Relaxed structures: Ba2TiNbO6

In Ba2TiNbO6, one Ti atom in 4 was replaced by Cd, Pt or Pb. All runs used one cell of 40 atoms, in which the atoms and the lattice relaxed.

Ba2TiNbO6 (Fm-3m), relaxed in PBEsol:
{"group": "Fm-3m", "cell": {"a": 8.046}, "sites": [["Ba", "8c", 0.25, 0.25, 0.25], ["Nb", "4b", 0, 0, 0.5], ["O", "24e", 0, 0, 0.249], ["Ti", "4a", 0, 0, 0]]}

Cd substituting for Ti in Ba2TiNbO6 (Fm-3m), 1 in 4, relaxed in PBEsol:
40
Lattice="-5.7515 -5.75 -0.0001 -5.7442 5.7427 -0.001 -0.0008 0.0007 -8.131" pbc="T T T"
O -7.239 -4.156 -8.066
O -9.91 -1.486 -8.067
O -4.329 -1.405 -8.129
O -7.159 1.428 -8.131
Nb -8.601 2.848 -8.1
Ba -5.754 -2.877 -6.109
Ba -8.6 -0.027 -6.107
O -5.747 -0.011 -6.104
Ba -2.864 -0.005 -6.098
O -8.623 2.85 -6.1
Ba -5.733 2.865 -6.095
O -2.883 2.87 -6.05
O -0.076 -0.036 -5.963
O -7.207 -4.282 -4.061
O -10.04 -1.451 -4.059
O -7.18 -1.445 -4.077
O -4.302 -1.442 -4.068
Nb -11.446 0 -4.073
Nb -5.744 -0.007 -4.072
O -10.046 1.426 -4.087
O -7.173 1.428 -4.069
O -4.306 1.429 -4.077
Ti -2.85 2.849 -4.11
O -7.212 4.257 -4.084
Ti -8.591 2.891 -4.038
O -0.073 -0.027 -2.181
Ba -2.867 -0.024 -2.051
O -8.619 2.851 -2.095
Ba -5.757 2.864 -2.052
Ba -5.739 -2.878 -2.035
Ba -8.604 -0.007 -2.034
O -5.746 -0.011 -2.041
O -2.881 2.871 -2.045
O -4.231 -4.194 -0.082
O -1.559 -1.517 -0.074
O -7.15 -1.398 -0.016
Ti -5.752 -0.052 -0.007
O -4.317 1.435 -0.014
Nb -2.901 2.843 -0.047
Cd -5.743 5.742 -0.008

Cd substituting for Ti in Ba2TiNbO6 (Fm-3m), 1 in 4, relaxed in r2SCAN:
40
Lattice="-5.7895 -5.7879 -0.0005 -5.7856 5.7841 -0.001 -0.001 0.0004 -8.1832" pbc="T T T"
Nb -8.648 2.857 -8.151
O -7.303 -4.181 -8.128
O -9.983 -1.502 -8.127
Ba -5.788 -2.9 -6.15
Ba -8.658 -0.027 -6.147
O -5.785 -0.01 -6.139
Ba -2.882 -0.008 -6.14
O -8.681 2.87 -6.145
Ba -5.771 2.884 -6.135
O -2.906 2.893 -6.084
O -0.078 -0.021 -5.993
O -7.264 -4.301 -4.088
O -10.118 -1.45 -4.086
O -7.225 -1.45 -4.103
O -4.333 -1.45 -4.095
Nb -11.508 -0.004 -4.1
Nb -5.784 -0.005 -4.1
O -10.12 1.431 -4.111
O -7.218 1.434 -4.096
O -4.339 1.436 -4.102
Ti -8.645 2.919 -4.061
Ti -2.856 2.855 -4.143
O -7.266 4.281 -4.109
O -0.076 -0.014 -2.202
Ba -5.775 -2.901 -2.05
O -5.784 -0.01 -2.058
Ba -2.885 -0.024 -2.064
O -8.677 2.87 -2.111
Ba -5.792 2.884 -2.064
O -2.905 2.895 -2.051
Ba -8.661 -0.008 -2.048
O -4.264 -4.207 -0.068
O -1.585 -1.521 -0.062
Nb -2.927 2.861 -0.053
O -7.198 -1.398 -0.016
O -4.368 -1.406 0
Ti -5.782 -0.07 -0.009
Cd -0.002 0.002 -0.006
O -7.218 1.448 -0.002
O -4.345 1.455 -0.014

Pt substituting for Ti in Ba2TiNbO6 (Fm-3m), 1 in 4, relaxed in PBEsol:
{"group": "Pm-3m", "cell": {"a": 8.083}, "sites": [["Ba", "8g", 0.2513, 0.2513, 0.2513], ["Nb", "1b", 0.5, 0.5, 0.5], ["Nb", "3d", 0, 0, 0.5], ["O", "6e", 0, 0, 0.2608], ["O", "6f", 0.2493, 0.5, 0.5], ["O", "12h", 0, 0.2525, 0.5], ["Pt", "1a", 0, 0, 0], ["Ti", "3c", 0, 0.5, 0.5]]}

Pt substituting for Ti in Ba2TiNbO6 (Fm-3m), 1 in 4, relaxed in r2SCAN:
{"group": "Pm-3m", "cell": {"a": 8.141}, "sites": [["Ba", "8g", 0.2506, 0.2506, 0.2506], ["Nb", "1b", 0.5, 0.5, 0.5], ["Nb", "3d", 0, 0, 0.5], ["O", "6e", 0, 0, 0.2627], ["O", "6f", 0.25, 0.5, 0.5], ["O", "12h", 0, 0.2525, 0.5], ["Pt", "1a", 0, 0, 0], ["Ti", "3c", 0, 0.5, 0.5]]}

Pb substituting for Ti in Ba2TiNbO6 (Fm-3m), 1 in 4, relaxed in PBEsol:
40
Lattice="-5.7997 -5.8029 -0.0023 -5.8172 5.8204 0.012 0.0068 -0.0101 -8.2296" pbc="T T T"
O -4.547 -1.486 -8.205
O -7.226 1.531 -8.218
Pb -5.802 5.801 -8.205
Nb -8.657 2.856 -8.144
O -4.458 3.923 -8.064
O -1.641 1.574 -7.962
O -5.791 0.01 -6.156
Ba -3 0.021 -6.186
O -8.763 2.855 -6.195
O -8.694 -2.892 -6.062
Ba -5.81 -2.867 -6.134
Ba -8.638 -0.03 -6.084
Ba -5.767 2.832 -6.089
O -11.234 0.165 -5.93
O -1.426 -1.435 -4.278
Ti -2.954 2.954 -4.178
O -7.246 -1.443 -4.126
O -4.352 -1.434 -4.103
Nb -5.803 0.002 -4.108
Nb -0.106 -0.002 -4.129
O -7.263 1.44 -4.105
O -1.447 1.421 -4.078
O -4.373 1.458 -4.106
O -4.293 4.276 -4.104
O -4.295 -4.243 -4.02
Ti -2.939 -2.937 -4.046
O -11.397 -0.138 -2.277
O -8.586 3.014 -2.167
Ba -5.767 -2.839 -2.11
O -5.808 -0.009 -2.066
Ba -2.989 -0.008 -2.073
Ba -8.684 0.06 -2.139
Ba -5.798 2.872 -2.084
O -8.669 -2.908 -2.03
O -4.244 -4.129 -0.372
Nb -8.665 -2.83 -0.076
O -1.877 -1.353 -0.085
O -7.394 -1.348 0.003
Ti -5.723 -0.005 -0.004
O -4.372 1.307 -0.039
